Computed properties of Sn2I3Br3 (Pm)

This crystal was derived from Zr2I3Br3 (Pm; itself made from MoBr3 by substitution) by replacing Zr by Sn.

The geometry is from PBE+D3(BJ) (VASP, 450 eV cutoff) under symmetry constraints.

Computing times, on virtual CPUs of a shared server
Method | k-points | One run
PBE+D3(BJ) (VASP) | 6×6×6 | 3.6 min on 2 CPUs
One run is the wall time to compute the 8-atom cell from scratch, at fixed geometry with those k-points, plus any analysis of its bands, orbitals and charges, which differs between methods.

A machine-learned potential finds that this structure, once disturbed, distorts and gains at least 17 meV per atom. The formation energy's elemental references include the Br2 molecule and the I2 molecule.

The crystal is monoclinic (Pm). Its primitive cell in extended XYZ format, in Å:
8
Lattice="6.9789 0 -0.0829 0 7.0006 0 -3.5622 0 6.0318" pbc="T T T"
Br 1.075 0 1.899
Br 2.258 3.5 4.031
Br 1.179 0 5.906
Sn 3.396 5.25 5.942
Sn 3.396 1.751 5.942
I 4.576 0 3.827
I -1.213 3.5 2.133
I 2.417 3.5 0.064

Sn has 3 Br at 2.81 to 2.83 and 3 I at 2.99 to 3.01 Å.

Property | PBE+D3(BJ)
Formation energy (eV/atom) | −0.783
Volume per atom (Å³) | 36.58

It has no band gap in PBE+D3(BJ).